Crystal record: AgNa2N (P4/mmm)

This crystal was derived from AgCu2N (P4/mmm; itself made from Cu3N by substitution) by replacing Cu by Na.

How was it computed?
The geometry is from PBEsol (VASP, 520 eV cutoff) under symmetry constraints. Single-point runs followed with LAK (VASP). Values from the machine-learned potential PET-OMat-S follow a separate relaxation.

Computing times, on virtual CPUs of a shared server
Method | k-points | One run
PBEsol (VASP) | 10×10×8 | 76 s on 1 CPU
LAK (VASP) | 10×10×8 | 4.5 min on 2 CPUs
PET-OMat-S | n/a | under 1 s on 1 CPU
One run is the wall time to compute the 4-atom cell from scratch, at fixed geometry with those k-points, plus any analysis of its bands, orbitals and charges, which differs between methods.

The cell's proportions changed by 39% as it relaxed. The density of states is a broadened average over interpolated bands, and can be 20% or more from the value at the Fermi level itself. The Fermi velocity is from interpolated bands, which at times puts it 10 to 20% too low.

What does the calculation predict?
Property | Method and value
Formation energy (eV/atom) | PBEsol gives 0.192, PET-OMat-S gives 0.176
Volume per atom (Å³) | PBEsol gives 23.23, PET-OMat-S gives 24.05
Bulk modulus (GPa) | PBEsol gives 37, PET-OMat-S gives 32
Density of states at E_F (states/eV per atom) | PBEsol gives 0.27, LAK gives 0.18
Shear modulus (GPa) | PBEsol gives 17, PET-OMat-S gives 15
Debye temperature from elasticity (K) | PBEsol gives 280, PET-OMat-S gives 264
Mean Fermi velocity (10⁵ m/s) | PBEsol gives 2.4, LAK gives 2.2

It has no band gap in PBEsol, and the states at the Fermi level are mainly N p and Ag d.

What is known of its stability?
At 0 K, PET-OMat-S finds a vibration that is very soft or unstable. In PBEsol it is unstable against its elements.

Where are the atoms?
The crystal is tetragonal (P4/mmm). Its primitive cell in POSCAR format:
AgNa2N
1.0
4.8072 0 0
0 4.8072 0
0 0 4.0201
N Na Ag
1 2 1
Direct
0 0 0
0 0.5 0
0.5 0 0
0 0 0.5